Relaxed structures: WVS2Te2

In WVS2Te2, one V atom in 4 was replaced by In or Sb. All runs used one cell of 24 atoms, in which the atoms and the lattice relaxed.

WVS2Te2 (P-6m2), spin-polarized, relaxed in r2SCAN+D3(BJ) (VASP):
{"group": "P-6m2", "cell": {"a": 3.366, "c": 12.979}, "sites": [["S", "2h", "1/3", "2/3", 0.1103], ["Te", "2g", 0, 0, 0.3551], ["V", "1a", 0, 0, 0], ["W", "1d", "1/3", "2/3", 0.5]]}

WVS2Te2 (P-6m2), spin-polarized, relaxed in rev-vdW-DF2 (VASP):
{"group": "P-6m2", "cell": {"a": 3.34, "c": 12.82}, "sites": [["S", "2i", "2/3", "1/3", 0.1115], ["Te", "2g", 0, 0, 0.35], ["V", "1a", 0, 0, 0], ["W", "1f", "2/3", "1/3", 0.5]]}

In substituting for V in WVS2Te2 (P-6m2), 1 in 4, spin-polarized, relaxed in r2SCAN+D3(BJ) (VASP):
{"group": "P-6m2", "cell": {"a": 6.904, "c": 12.536}, "sites": [["In", "1a", 0, 0, 0], ["S", "2i", "2/3", "1/3", 0.1099], ["S", "6n", 0.1795, 0.3589, 0.1183], ["Te", "2g", 0, 0, 0.3532], ["Te", "6n", 0.5004, 0.0007, 0.3536], ["V", "3j", 0.0089, 0.5044, 0], ["W", "1f", "2/3", "1/3", 0.5], ["W", "3k", 0.1665, 0.333, 0.5]]}

In substituting for V in WVS2Te2 (P-6m2), 1 in 4, spin-polarized, relaxed in rev-vdW-DF2 (VASP):
{"group": "P-6m2", "cell": {"a": 6.894, "c": 12.555}, "sites": [["In", "1a", 0, 0, 0], ["S", "2i", "2/3", "1/3", 0.1108], ["S", "6n", 0.1806, 0.3612, 0.1192], ["Te", "2g", 0, 0, 0.351], ["Te", "6n", 0.5003, 0.0007, 0.3518], ["V", "3j", 0.0081, 0.504, 0], ["W", "1f", "2/3", "1/3", 0.5], ["W", "3k", 0.1662, 0.3324, 0.5]]}

Sb substituting for V in WVS2Te2 (P-6m2), 1 in 4, spin-polarized, relaxed in r2SCAN+D3(BJ) (VASP):
{"group": "P-6m2", "cell": {"a": 6.878, "c": 12.889}, "sites": [["S", "2i", "2/3", "1/3", 0.1086], ["S", "6n", 0.1787, 0.3573, 0.1158], ["Sb", "1a", 0, 0, 0], ["Te", "2g", 0, 0, 0.3579], ["Te", "6n", 0.5004, 0.0007, 0.3566], ["V", "3j", 0.0055, 0.5028, 0], ["W", "1f", "2/3", "1/3", 0.5], ["W", "3k", 0.168, 0.3361, 0.5]]}

Sb substituting for V in WVS2Te2 (P-6m2), 1 in 4, spin-polarized, relaxed in rev-vdW-DF2 (VASP):
{"group": "P-6m2", "cell": {"a": 6.904, "c": 12.667}, "sites": [["S", "2i", "2/3", "1/3", 0.1095], ["S", "6n", 0.1826, 0.3652, 0.1178], ["Sb", "1a", 0, 0, 0], ["Te", "2g", 0, 0, 0.3527], ["Te", "6n", 0.5004, 0.0009, 0.3534], ["V", "3j", 0.0098, 0.5049, 0], ["W", "1f", "2/3", "1/3", 0.5], ["W", "3k", 0.1665, 0.3331, 0.5]]}
